Computed properties of BiSbAs2Se2 (C2/m)

BiSbAs2Se2 was modelled from BiAsSe (C2/m) by replacing 50% of the Bi by Sb in an ordered pattern.

r2SCAN+D3(BJ): meta-GGA DFT (VASP), gave the structure

Computing times, on virtual CPUs of a shared Intel Xeon server
Method | k-points | One run
r2SCAN+D3(BJ) (VASP) | 5×5×5 | not given
r2SCAN+D3(BJ) (GPAW) | 5×5×5 | 24 min on 8 CPUs
r2SCAN+rVV10 (VASP) | 5×5×5 | not given
r2SCAN0 (VASP) | 3×3×3 | not given
HSE06+D3(BJ) (VASP) | 3×3×3 | not given
One run is the wall time to compute the 12-atom cell from scratch, at fixed geometry with those k-points, plus any analysis of its bands, orbitals and charges, which differs between methods.

A machine-learned potential finds that this structure, once disturbed, distorts and gains at least 9 meV per atom.

Property | r2SCAN+D3(BJ)
Formation energy (eV/atom) | −0.126
Volume per atom (Å³) | 27.15

It has no band gap in r2SCAN+D3(BJ).

The crystal is monoclinic, C2/m (No. 12), with a = 20.796 Å, b = 5.615 Å, c = 5.791 Å, β = 105.5°. Its sites are As 4i (0.2600, 0, 0.467), 4i (0.2435, 0, 0.031); Se 4i (0.4249, 0, 0.184), 4i (0.0782, 0, 0.340); Sb 4i (0.3957, 0, 0.598); Bi 4i (0.8953, 0, 0.102). Bi has 1 As at 2.78 and 4 Se at 2.76 to 3.13 Å; Sb has 1 As at 2.72 and 3 Se at 2.62 to 2.86 Å.